Relaxed structures: CaGaGeH

In CaGaGeH, one Ga atom in 9 was replaced by Si or Zn. All runs used one cell of 36 atoms, in which the atoms and the lattice relaxed.

Si substituting for Ga in CaGaGeH (P3m1), 1 in 9, relaxed in PBE (GPAW):
{"group": "R3m", "cell": {"a": 12.5, "c": 14.371}, "sites": [["Ca", "9b", 0.2196, 0.4392, 0.6657], ["Ca", "9b", 0.2211, 0.1105, 0.6674], ["Ca", "9b", 0.2221, 0.4442, 0.002], ["Ga", "3a", 0, 0, 0.4793], ["Ga", "3a", 0, 0, 0.8135], ["Ga", "18c", 0.0004, 0.3343, 0.48], ["Ge", "9b", 0.1086, 0.2171, 0.1888], ["Ge", "9b", 0.1107, 0.2214, 0.5252], ["Ge", "9b", 0.1107, 0.2214, 0.8597], ["H", "3a", 0, 0, 0.0306], ["H", "3a", 0, 0, 0.3542], ["H", "3a", 0, 0, 0.6882], ["H", "18c", 0.0013, 0.3337, 0.3546], ["Si", "3a", 0, 0, 0.1434]]}

Zn substituting for Ga in CaGaGeH (P3m1), 1 in 9, relaxed in PBE (GPAW):
{"group": "R3m", "cell": {"a": 12.481, "c": 14.414}, "sites": [["Ca", "9b", 0.2185, 0.1092, 0.0033], ["Ca", "9b", 0.2204, 0.1102, 0.3316], ["Ca", "9b", 0.2211, 0.4422, 0.3332], ["Ga", "3a", 0, 0, 0.4807], ["Ga", "3a", 0, 0, 0.8112], ["Ga", "18c", 0.0019, 0.3336, 0.1464], ["Ge", "9b", 0.1098, 0.2196, 0.1917], ["Ge", "9b", 0.1102, 0.5551, 0.1933], ["Ge", "9b", 0.1107, 0.5554, 0.5244], ["H", "3a", 0, 0, 0.0223], ["H", "3a", 0, 0, 0.3567], ["H", "3a", 0, 0, 0.6871], ["H", "18c", 0.0014, 0.3337, 0.0218], ["Zn", "3a", 0, 0, 0.1438]]}
